Relaxed structures: BaSrCd4As4

One point defect at a time was put into BaSrCd4As4: Cd-on-As antisite (4-fold site); Ba-on-Cd antisite (site 1 of 2). The perfect cell has 30 atoms. Its lattice was held, and the atoms relaxed.

BaSrCd4As4 (P-3m1), relaxed in r2SCAN (VASP):
{"group": "P-3m1", "cell": {"a": 4.517, "c": 15.194}, "sites": [["As", "2d", "1/3", "2/3", 0.3652], ["As", "2d", "1/3", "2/3", 0.8775], ["Ba", "1b", 0, 0, 0.5], ["Cd", "2d", "1/3", "2/3", 0.1789], ["Cd", "2d", "1/3", "2/3", 0.6906], ["Sr", "1a", 0, 0, 0]]}

BaSrCd4As4 (P-3m1), relaxed in PBE (VASP):
{"group": "P-3m1", "cell": {"a": 4.557, "c": 15.241}, "sites": [["As", "2d", "1/3", "2/3", 0.1219], ["As", "2d", "1/3", "2/3", 0.6335], ["Ba", "1b", 0, 0, 0.5], ["Cd", "2d", "1/3", "2/3", 0.3101], ["Cd", "2d", "1/3", "2/3", 0.821], ["Sr", "1a", 0, 0, 0]]}

A neutral Cd-on-As antisite (4-fold site) in BaSrCd4As4 (P-3m1), 30-atom cell, spin-polarized, relaxed in r2SCAN (VASP):
{"group": "P31m", "cell": {"a": 7.824, "c": 15.194}, "sites": [["As", "1a", 0, 0, 0.8777], ["As", "2b", "1/3", "2/3", 0.3617], ["As", "2b", "1/3", "2/3", 0.8779], ["As", "3c", 0, 0.3322, 0.6363], ["As", "3c", 0, 0.3334, 0.1206], ["Ba", "3c", 0, 0.6567, 0.5036], ["Cd", "1a", 0, 0, 0.1769], ["Cd", "1a", 0, 0, 0.3654], ["Cd", "1a", 0, 0, 0.6909], ["Cd", "2b", "1/3", "2/3", 0.177], ["Cd", "2b", "1/3", "2/3", 0.6926], ["Cd", "3c", 0, 0.333, 0.8222], ["Cd", "3c", 0, 0.3394, 0.3084], ["Sr", "3c", 0, 0.6671, 0.9993]]}

A neutral Cd-on-As antisite (4-fold site) in BaSrCd4As4 (P-3m1), 30-atom cell, spin-polarized, relaxed in PBE (VASP):
{"group": "P31m", "cell": {"a": 7.893, "c": 15.241}, "sites": [["As", "1a", 0, 0, 0.8785], ["As", "2b", "1/3", "2/3", 0.3641], ["As", "2b", "1/3", "2/3", 0.8781], ["As", "3c", 0, 0.3316, 0.6349], ["As", "3c", 0, 0.3335, 0.1213], ["Ba", "3c", 0, 0.6557, 0.505], ["Cd", "1a", 0, 0, 0.1687], ["Cd", "1a", 0, 0, 0.3621], ["Cd", "1a", 0, 0, 0.6904], ["Cd", "2b", "1/3", "2/3", 0.1779], ["Cd", "2b", "1/3", "2/3", 0.6914], ["Cd", "3c", 0, 0.3326, 0.8225], ["Cd", "3c", 0, 0.3426, 0.3105], ["Sr", "3c", 0, 0.6655, 0.9983]]}

A neutral Ba-on-Cd antisite (site 1 of 2) in BaSrCd4As4 (P-3m1), 30-atom cell, relaxed in r2SCAN (VASP):
{"group": "P31m", "cell": {"a": 7.824, "c": 15.194}, "sites": [["As", "1a", 0, 0, 0.3752], ["As", "1a", 0, 0, 0.8781], ["As", "2b", "1/3", "2/3", 0.3696], ["As", "2b", "1/3", "2/3", 0.8752], ["As", "3c", 0, 0.333, 0.6356], ["As", "3c", 0, 0.3663, 0.1198], ["Ba", "1a", 0, 0, 0.1764], ["Ba", "3c", 0, 0.6661, 0.5023], ["Cd", "1a", 0, 0, 0.6893], ["Cd", "2b", "1/3", "2/3", 0.1794], ["Cd", "2b", "1/3", "2/3", 0.6902], ["Cd", "3c", 0, 0.3325, 0.8197], ["Cd", "3c", 0, 0.3445, 0.3124], ["Sr", "3c", 0, 0.6656, 0.9942]]}

A neutral Ba-on-Cd antisite (site 1 of 2) in BaSrCd4As4 (P-3m1), 30-atom cell, relaxed in PBE (VASP):
{"group": "P31m", "cell": {"a": 7.893, "c": 15.241}, "sites": [["As", "1a", 0, 0, 0.3765], ["As", "1a", 0, 0, 0.8789], ["As", "2b", "1/3", "2/3", 0.3709], ["As", "2b", "1/3", "2/3", 0.8758], ["As", "3c", 0, 0.333, 0.6342], ["As", "3c", 0, 0.3647, 0.1194], ["Ba", "1a", 0, 0, 0.1775], ["Ba", "3c", 0, 0.6662, 0.5023], ["Cd", "1a", 0, 0, 0.6887], ["Cd", "2b", "1/3", "2/3", 0.1793], ["Cd", "2b", "1/3", "2/3", 0.6896], ["Cd", "3c", 0, 0.3323, 0.8195], ["Cd", "3c", 0, 0.3447, 0.3131], ["Sr", "3c", 0, 0.6648, 0.994]]}
